Relaxed structures: NbMoS2Se2

Sheets with different numbers of (100) layers were taken from layered NbMoS2Se2, stacked as in the bulk. Indices refer to the conventional cell of the ordered crystal (Cm). On the hexagonal axes of the simpler crystal in which Nb and Mo aren't told apart, (100) is of the type {0001}. Each sheet stands free in vacuum, and its atoms and in-plane lattice relaxed.

NbMoS2Se2 (Cm), relaxed in r2SCAN+D3(BJ):
{"group": "Cm", "cell": {"a": 12.439, "b": 3.326, "c": 5.771, "beta": 98.91}, "sites": [["Mo", "2a", 0.4947, 0, 0.4946], ["Nb", "2a", 0.4933, 0.5, 0.0023], ["S", "2a", 0.3715, 0, 0.1282], ["S", "2a", 0.3747, 0.5, 0.6197], ["Se", "2a", 0.1304, 0, 0.7064], ["Se", "2a", 0.1335, 0.5, 0.2148]]}

NbMoS2Se2 (Cm), relaxed in rVV10:
{"group": "Cm", "cell": {"a": 12.556, "b": 3.373, "c": 5.855, "beta": 98.99}, "sites": [["Mo", "2a", 0.0057, 0.5, 0.5049], ["Nb", "2a", 0.0071, 0, 0.9987], ["S", "2a", 0.1263, 0, 0.3804], ["S", "2a", 0.1292, 0.5, 0.8723], ["Se", "2a", 0.3655, 0, 0.785], ["Se", "2a", 0.3682, 0.5, 0.2927]]}

NbMoS2Se2 (Cm), relaxed in r2SCAN+D3(BJ)-ATM:
{"group": "Cm", "cell": {"a": 12.552, "b": 3.331, "c": 5.783, "beta": 98.84}, "sites": [["Mo", "2a", 0.0053, 0.5, 0.5054], ["Nb", "2a", 0.0067, 0, 0.9976], ["S", "2a", 0.1242, 0, 0.3799], ["S", "2a", 0.1273, 0.5, 0.8712], ["Se", "2a", 0.3677, 0, 0.7857], ["Se", "2a", 0.3709, 0.5, 0.2942]]}

A sheet of NbMoS2Se2 (Cm), 1 layer, relaxed in r2SCAN+D3(BJ):
6
Lattice="5.779 0 0 0 3.3351 0 0 0 16.2718" pbc="T T F"
S 0.992 1.668 6.525
S 3.819 0 6.559
Nb 0.03 0 8.017
Mo 2.868 1.668 8.042
Se 3.831 0 9.706
Se 0.982 1.668 9.744

A sheet of NbMoS2Se2 (Cm), 1 layer, relaxed in rVV10:
6
Lattice="5.8509 0 0 0 3.3767 0 0 0 16.2718" pbc="T T F"
S 3.867 0 6.533
S 1.003 1.688 6.503
Nb 0.024 0 8.011
Mo 2.909 1.688 8.038
Se 3.881 0 9.738
Se 0.993 1.688 9.771

A sheet of NbMoS2Se2 (Cm), 1 layer, relaxed in r2SCAN+D3(BJ)-ATM:
6
Lattice="5.7813 0 0 0 3.3365 0 0 0 16.2718" pbc="T T F"
S 0.992 1.668 6.526
S 3.82 0 6.56
Nb 0.029 0 8.017
Mo 2.87 1.668 8.042
Se 3.832 0 9.705
Se 0.983 1.668 9.743

A sheet of NbMoS2Se2 (Cm), 2 layers, relaxed in r2SCAN+D3(BJ):
12
Lattice="5.7738 0 0 0 3.3313 0 0 0 22.4736" pbc="T T F"
S 0.996 1.666 6.54
S 3.818 0 6.576
Nb 0.033 0 8.034
Mo 2.871 1.666 8.064
Se 3.833 0 9.724
Se 0.984 1.666 9.758
S 0.019 0 12.711
S 2.853 1.666 12.746
Mo 1.897 0 14.218
Nb 4.832 1.666 14.207
Se 0.016 0 15.933
Se 2.856 1.666 15.89

A sheet of NbMoS2Se2 (Cm), 2 layers, relaxed in rVV10:
12
Lattice="5.8511 0 0 0 3.3759 0 0 0 22.4736" pbc="T T F"
S 3.865 0 6.524
S 1.005 1.688 6.492
Nb 0.023 0 7.999
Mo 2.91 1.688 8.033
Se 3.883 0 9.73
Se 0.991 1.688 9.757
S 0.022 0 12.715
S 2.897 1.688 12.746
Mo 1.931 0 14.24
Nb 4.897 1.688 14.228
Se 2.9 1.688 15.948
Se 0.019 0 15.987

A sheet of NbMoS2Se2 (Cm), 2 layers, relaxed in r2SCAN+D3(BJ)-ATM:
12
Lattice="5.7794 0 0 0 3.3346 0 0 0 22.4736" pbc="T T F"
S 0.996 1.667 6.518
S 3.82 0 6.553
Nb 0.031 0 8.01
Mo 2.872 1.667 8.039
Se 3.835 0 9.699
Se 0.984 1.667 9.734
S 0.02 0 12.735
S 2.856 1.667 12.77
Mo 1.9 0 14.243
Nb 4.839 1.667 14.23
Se 2.86 1.667 15.913
Se 0.017 0 15.955
